Relaxed structures: In5Sn

Films of In5Sn with (010) faces were cut to different thicknesses. Each has the bulk's composition, and bare surfaces. Indices refer to the conventional cell of the ordered crystal (C2/m). On the tetragonal axes of the simpler crystal in which In and Sn aren't told apart, (010) is of the type {100}. The in-plane lattice was held at the bulk's, and all atoms relaxed.

The (010) surface of In5Sn (C2/m), 3.4 Å film, relaxed in PBEsol (Quantum ESPRESSO) (doubtful):
12
Lattice="16.1588 -0.0246 0 -0.4956 5.5313 0 0 0 14.7116" pbc="T T F"
In 2.579 1.724 6.643
Sn -0.248 2.766 6.63
In 13.084 3.783 6.643
In 10.628 1.693 6.699
In 5.035 3.814 6.699
In 7.832 2.753 6.933
In 0 0 7.778
In 13.362 1.036 8.013
In 2.301 4.471 8.013
Sn 8.079 -0.012 8.081
In 5.252 1.029 8.069
In 10.411 4.478 8.069

The (010) surface of In5Sn (C2/m), 5.1 Å film, relaxed in PBEsol (Quantum ESPRESSO):
18
Lattice="16.1588 -0.0246 0 -0.4956 5.5313 0 0 0 16.4233" pbc="T T F"
In 7.832 2.753 6.493
In 5.432 0.769 6.565
In 2.633 1.82 6.593
In 13.031 3.687 6.593
In 10.231 4.738 6.565
Sn -0.248 2.766 6.72
In 0 0 8.212
Sn 8.079 -0.012 8.212
In 13.279 0.897 8.212
In 10.509 2.033 8.212
In 5.154 3.474 8.212
In 2.384 4.61 8.212
Sn -0.248 2.766 9.703
In 2.633 1.82 9.83
In 13.031 3.687 9.83
In 5.432 0.769 9.858
In 7.832 2.753 9.93
In 10.231 4.738 9.858

The (010) surface of In5Sn (C2/m), 6.8 Å film, relaxed in PBEsol (Quantum ESPRESSO) (doubtful):
24
Lattice="16.1588 -0.0246 0 -0.4956 5.5313 0 0 0 18.1349" pbc="T T F"
In 2.668 0.862 6.508
In 12.996 4.645 6.508
In 10.626 0.84 6.582
In 7.832 2.753 6.645
In 5.037 4.667 6.582
Sn -0.248 2.766 6.656
In 0 0 8.1
In 13.261 1.868 8.148
In 2.402 3.639 8.148
In 5.208 1.904 8.234
In 10.456 3.602 8.234
Sn 8.079 -0.012 8.336
Sn -0.248 2.766 9.799
In 2.624 0.849 9.901
In 13.039 4.658 9.901
In 10.729 0.861 9.987
In 7.832 2.753 10.035
In 4.934 4.646 9.987
In 0 0 11.49
Sn 8.079 -0.012 11.479
In 5.164 1.891 11.627
In 13.364 1.889 11.553
In 2.299 3.618 11.553
In 10.499 3.615 11.627
